Relaxed structures: CdMg3S2Se2

Biaxial strain was applied to CdMg3S2Se2 in the (001) plane. Positive strain is tensile. The atoms and the rest of the lattice relaxed, so that the only stress is the imposed one.

CdMg3S2Se2 (Cmm2), -0.75% biaxial strain in the (001) plane, relaxed in PBEsol (VASP):
{"group": "Cmm2", "cell": {"a": 8.182, "b": 8.193, "c": 5.889}, "sites": [["Cd", "2a", 0, 0, 0.0089], ["Mg", "2b", 0, 0.5, 0.016], ["Mg", "4c", 0.25, 0.25, 0.4868], ["S", "4e", 0, 0.2548, 0.2558], ["Se", "4d", 0.2432, 0.5, 0.745]]}

CdMg3S2Se2 (Cmm2), +0.75% biaxial strain in the (001) plane, relaxed in PBEsol (VASP):
{"group": "Cmm2", "cell": {"a": 8.306, "b": 8.317, "c": 5.761}, "sites": [["Cd", "2a", 0, 0, 0.9906], ["Mg", "2b", 0, 0.5, 0.9835], ["Mg", "4c", 0.25, 0.25, 0.5138], ["S", "4e", 0, 0.2547, 0.7439], ["Se", "4d", 0.2436, 0.5, 0.2553]]}

CdMg3S2Se2 (Cmm2), +1.5% biaxial strain in the (001) plane, relaxed in PBEsol (VASP):
{"group": "Cmm2", "cell": {"a": 8.368, "b": 8.379, "c": 5.694}, "sites": [["Cd", "2a", 0, 0, 0.0098], ["Mg", "2b", 0, 0.5, 0.0167], ["Mg", "4c", 0.25, 0.25, 0.4859], ["S", "4e", 0, 0.2546, 0.2562], ["Se", "4d", 0.2438, 0.5, 0.7446]]}

CdMg3S2Se2 (Cmm2), +1.5% biaxial strain in the (001) plane, other dimensions held, relaxed in PBEsol (VASP):
{"group": "Cmm2", "cell": {"a": 8.368, "b": 8.379, "c": 5.826}, "sites": [["Cd", "2a", 0, 0, 0.0094], ["Mg", "2b", 0, 0.5, 0.0161], ["Mg", "4c", 0.25, 0.25, 0.4864], ["S", "4e", 0, 0.2546, 0.2558], ["Se", "4d", 0.244, 0.5, 0.745]]}
